Relaxed structures from a DFT study of Si on Be's site in BeO (P63mc)

They can include metastable forms and reference structures, such as a clean host or a free molecule. Learned potentials proposed many of the starting structures, and made any amorphous part.

A periodic cell (Be51O52Si, charge +1, atomic moments summing to 0.6 μB), relaxed in r2SCAN:
104
Lattice="6.7271 6.991 0 -2.6908 9.3213 0 4.0363 2.3303 8.741" pbc="T T T"
Si -0.212 1.676 0.046
Be 0 6.21 0.002
Be 2.705 6.237 0.002
Be -1.36 8.501 0.021
Be 1.343 8.546 0.006
Be 4.032 8.595 0.028
Be 5.34 10.849 0.029
Be 0.015 10.902 0.022
Be 1.359 13.193 0.003
Be 4.047 13.173 0.003
O 1.347 3.882 1.643
O 5.386 6.212 1.643
O 2.699 10.87 1.648
O 4.04 3.879 1.654
O 0.004 6.213 1.651
O 2.697 6.212 1.651
O -1.338 8.534 1.653
O 1.347 8.54 1.653
O 4.03 8.534 1.676
O 6.786 8.511 1.723
O 0.009 10.868 1.657
O 5.388 10.888 1.678
O 4.039 13.202 1.653
Be 2.7 3.104 2.191
Be 1.35 5.447 2.185
Be 4.032 5.429 2.187
Be 5.331 7.733 2.241
Be 0.013 7.755 2.191
Be 2.681 7.761 2.194
Be -1.275 10.05 2.234
Be 1.367 10.089 2.187
Be 4.037 10.098 2.204
Be 6.731 10.16 2.242
Be 2.697 12.422 2.186
Be 5.383 12.442 2.198
Be 4.042 14.746 2.194
O 2.689 3.1 3.833
O 1.346 5.435 3.829
O 4.042 5.438 3.833
O 0.005 7.764 3.836
O 2.693 7.764 3.838
O 5.384 7.77 3.844
O 8.085 7.754 3.847
O 1.355 10.09 3.832
O 4.037 10.097 3.849
O 6.731 10.098 3.846
O 2.692 12.425 3.838
O 5.382 12.427 3.845
O 4.042 14.753 3.834
Be 4.037 3.881 4.338
Be 1.347 3.89 4.366
Be 2.686 6.218 4.356
Be 5.397 6.215 4.358
Be 1.35 8.537 4.374
Be 4.029 8.546 4.384
Be 6.738 8.541 4.382
Be 0.013 10.855 4.357
Be 2.69 10.872 4.371
Be 5.377 10.877 4.385
Be 4.038 13.201 4.369
Be 6.726 13.204 4.37
Be 5.389 15.521 4.378
O 4.027 3.89 6.003
O 2.693 6.214 6.006
O 5.406 6.23 5.989
O 1.35 8.536 6.025
O 4.036 8.547 6.031
O 9.422 8.515 5.991
O 6.738 8.551 6.023
O 2.686 10.885 6.036
O 5.38 10.876 6.031
O 8.074 10.873 6.009
O 4.018 13.203 6.033
O 6.718 13.202 6.015
O 5.385 15.524 6.021
Be 2.673 3.066 6.441
Be 4.061 5.476 6.44
Be 5.392 7.784 6.545
Be 8.072 7.752 6.544
Be 1.348 10.08 6.548
Be 2.674 12.434 6.511
Be 8.062 12.434 6.535
Be 4.045 14.761 6.548
Be 2.693 7.762 6.56
Be 4.036 10.101 6.561
Be 6.729 10.104 6.561
Be 5.375 12.428 6.556
Be 6.73 14.751 6.554
O 4.158 5.524 8.103
O 9.403 9.95 8.104
O 6.745 5.44 8.21
O 2.699 7.743 8.216
O 8.066 7.742 8.202
O 5.403 7.8 8.2
O 4.023 10.112 8.213
O 6.74 10.116 8.214
O 5.346 12.432 8.211
O 8.031 12.449 8.177
O 6.728 14.755 8.208
O 8.08 17.056 8.21
O 2.574 12.49 8.252
Be 5.469 6.287 8.738
Be 9.408 8.433 8.739
Be 6.704 13.212 8.736

A periodic cell (Be51O52Si, charge -1, atomic moments summing to 0.5 μB), relaxed in r2SCAN:
104
Lattice="6.7271 6.991 0 -2.6908 9.3213 0 4.0363 2.3303 8.741" pbc="T T T"
Be 1.36 3.816 0.026
Be 0.014 6.212 -0.001
Be 5.444 6.249 0.021
Be -1.415 8.611 0.027
Be -0.095 10.908 0.033
Be 2.679 10.871 0.001
Be 5.371 10.875 0.007
Si 0.321 1.373 0.279
O 4.042 3.893 1.643
O 2.69 6.202 1.65
O 3.947 8.537 1.644
O 5.348 10.959 1.645
O 4.026 13.229 1.64
O 1.342 3.879 1.682
O 0.027 6.19 1.652
O 5.367 6.231 1.675
O -1.272 8.427 1.719
O 1.349 8.524 1.652
O 0.148 10.875 1.719
O 2.723 10.877 1.652
O 6.364 8.757 1.859
Be -1.26 10.056 2.015
Be 2.703 3.088 2.19
Be 1.357 5.424 2.188
Be 4.037 5.434 2.177
Be 0.039 7.724 2.208
Be 2.662 7.754 2.182
Be 1.403 10.075 2.195
Be 4.052 10.098 2.17
Be 2.697 12.43 2.164
Be 5.376 12.469 2.171
Be 4.048 14.782 2.186
Be 5.256 7.775 2.264
Be 6.664 10.207 2.267
O 2.688 3.108 3.834
O 1.356 5.441 3.846
O 4.034 5.434 3.828
O 2.691 7.758 3.845
O 8.068 7.775 3.793
O 1.36 10.069 3.835
O 4.06 10.086 3.818
O 2.7 12.425 3.813
O 5.396 12.437 3.818
O 4.032 14.775 3.826
O 5.344 7.747 3.896
O 0.019 7.753 3.86
O 6.728 10.146 3.898
Be 4.03 3.881 4.333
Be 6.728 8.545 4.339
Be 2.702 10.841 4.319
Be -0.005 10.863 4.334
Be 4.066 13.227 4.32
Be 5.388 15.555 4.34
Be 1.355 3.894 4.388
Be 2.696 6.211 4.375
Be 5.377 6.204 4.384
Be 1.352 8.531 4.38
Be 4.029 8.542 4.397
Be 5.376 10.89 4.392
Be 6.735 13.203 4.381
O 2.7 10.819 5.921
O 4.093 13.235 5.924
O 4.039 3.883 5.957
O 2.699 6.208 6.023
O 5.383 6.196 6.029
O 1.353 8.528 6.021
O 4.039 8.536 6.037
O 6.732 8.541 6.017
O 9.429 8.547 6.002
O 5.372 10.881 6.031
O 8.081 10.878 6.03
O 6.738 13.198 6.027
O 5.399 15.551 6.005
Be 2.744 12.402 6.326
Be 2.712 3.112 6.535
Be 4.041 5.41 6.544
Be 1.359 10.092 6.529
Be 4.058 14.758 6.535
Be 2.699 7.761 6.564
Be 5.39 7.753 6.564
Be 8.087 7.778 6.553
Be 4.027 10.097 6.573
Be 6.725 10.094 6.552
Be 5.377 12.435 6.573
Be 8.077 12.426 6.565
Be 6.732 14.757 6.551
O 2.862 12.331 7.827
O 4.012 5.404 8.195
O 6.765 5.458 8.177
O 5.39 7.737 8.212
O 2.698 7.758 8.204
O 8.099 7.787 8.207
O 4.039 10.076 8.21
O 6.726 10.087 8.196
O 9.425 10.136 8.187
O 5.396 12.43 8.213
O 8.071 12.431 8.211
O 6.735 14.757 8.202
O 8.074 17.062 8.172
Be 6.734 8.532 8.734
Be 5.364 10.876 8.733
Be 8.056 10.88 8.74
Be 5.398 15.549 8.729
Be 8.08 15.537 8.728

A periodic cell (Be51O52Si, charge -3, atomic moments summing to 0.6 μB), relaxed in r2SCAN:
104
Lattice="6.7271 6.991 0 -2.6908 9.3213 0 4.0363 2.3303 8.741" pbc="T T T"
Be 5.409 10.838 0.001
Be 4.609 8.726 0.09
Be -0.573 11.037 0.097
Si -0.002 2.026 0.331
O 4.037 3.871 1.643
O 5.366 6.224 1.636
O 2.715 6.251 1.647
O -1.339 8.552 1.631
O 1.341 8.558 1.629
O 2.699 10.883 1.639
O 4.018 13.247 1.642
O 1.407 3.993 1.748
O 0.003 6.24 1.65
O 4.056 8.573 1.687
O -0.02 10.883 1.696
O 5.328 10.997 1.743
Be 4.032 5.436 2.149
Be 0.01 7.787 2.146
Be 2.704 7.809 2.117
O 6.728 8.469 2.128
Be 1.339 10.11 2.111
Be 4.031 14.795 2.143
Be 2.684 3.121 2.201
Be 1.367 5.5 2.185
Be 4.046 10.127 2.196
Be 6.725 10.183 2.209
Be 2.692 12.43 2.156
Be 5.37 12.495 2.197
Be 5.346 7.754 2.264
Be -1.318 10.069 2.27
O 2.693 3.104 3.845
O 4.034 5.428 3.809
O 1.339 5.478 3.823
O 0.005 7.776 3.816
O 2.685 7.792 3.804
O 1.359 10.092 3.791
O 4.044 10.1 3.841
O 2.694 12.429 3.809
O 5.382 12.471 3.839
O 4.046 14.776 3.791
O 5.321 7.745 3.904
O 8.122 7.728 3.908
O 6.721 10.157 3.885
Be 2.676 6.243 4.318
Be 5.393 6.211 4.348
Be 1.348 8.55 4.345
Be 6.727 8.551 4.338
Be 2.692 10.857 4.334
Be 4.042 13.225 4.348
Be 1.336 3.916 4.367
Be 4.035 3.874 4.365
Be 4.018 8.545 4.393
Be 0.024 10.853 4.36
Be 5.378 10.902 4.389
Be 6.728 13.225 4.372
Be 5.396 15.523 4.385
O 2.659 6.24 5.913
O 5.438 6.211 5.936
O 2.678 10.817 5.936
O 4.055 13.219 5.947
O 4.04 3.877 5.996
O 1.346 8.533 5.998
O 4.033 8.523 6.029
O 6.74 8.534 6
O 5.354 10.875 6.004
O 8.054 10.907 5.968
O 6.729 13.217 5.993
O 5.395 15.51 6.011
O 6.746 17.814 5.957
Be 4.039 5.485 6.401
Be 2.644 3.063 6.511
Be 1.346 10.09 6.535
Be 2.737 12.377 6.5
Be 8.073 12.43 6.532
Be 4.044 14.732 6.537
Be 5.401 7.75 6.57
Be 2.69 7.751 6.571
Be 8.075 7.755 6.553
Be 4.034 10.089 6.568
Be 6.729 10.098 6.603
Be 5.375 12.42 6.603
Be 6.733 14.744 6.555
O 4.033 5.849 7.868
O 9.072 9.826 7.973
O 3.034 12.157 7.962
O 8.11 12.475 8.149
O 6.733 5.43 8.154
O 8.041 7.66 8.198
O 2.654 7.812 8.214
O 5.414 7.766 8.218
O 4.037 10.004 8.195
O 6.598 10.021 8.158
O 5.535 12.371 8.158
O 6.734 14.747 8.194
O 8.058 17.075 8.18
Be 5.368 6.161 8.737
Be 4.053 8.513 8.719
Be 9.366 8.514 8.679
Be 6.73 8.569 8.699
Be 2.73 10.845 8.676
Be 5.404 10.879 8.672
Be 6.744 13.156 8.698
Be 5.361 15.472 8.714
Be 8.063 15.543 8.722
